CrFe2CoNi8 (P4/mmm)

This crystal was modelled from MnFe2CoNi8 (P4/mmm; itself made from Ni3Fe by substitution) by replacing Mn by Cr.

PBE: plane-wave DFT (VASP), gave the structure
MACE-MPA-0: machine-learned potential, relaxed for itself

Computing times, on virtual CPUs of a shared server
Method | k-points | One run
PBE (VASP) | 10×10×3 | 4.7 min on 12 CPUs
MACE-MPA-0 | n/a | 1.1 s on 1 CPU
One run is the wall time to compute the 12-atom cell from scratch, at fixed geometry with those k-points, plus any analysis of its bands, orbitals and charges, which differs between methods.

The density of states is a broadened average over interpolated bands, and can be 20% or more from the value at the Fermi level itself. The spins were started parallel, and another order may lie lower.

Tetragonal, P4/mmm (No. 123), with a = 3.517 Å, c = 10.736 Å
Cr 1a (0, 0, 0)
Fe 2g (0, 0, 0.3336)
Co 1c (1/2, 1/2, 0)
Ni 4i (0, 1/2, 0.1655), 2h (1/2, 1/2, 0.3342), 2e (0, 1/2, 1/2)

Property | Method and value
Formation energy (eV/atom) | PBE gives −0.038, MACE-MPA-0 gives −0.039
Spin moment per atom (μB) | PBE gives 1.00
Volume per atom (Å³) | PBE gives 11.07, MACE-MPA-0 gives 11.16
Bulk modulus (GPa) | MACE-MPA-0 gives 204
Density of states within 0.4 eV of E_F (states/eV per atom) | PBE gives 1.06

It has no band gap in PBE.

At 0 K, MACE-MPA-0 finds no imaginary vibration in a supercell of 48 atoms.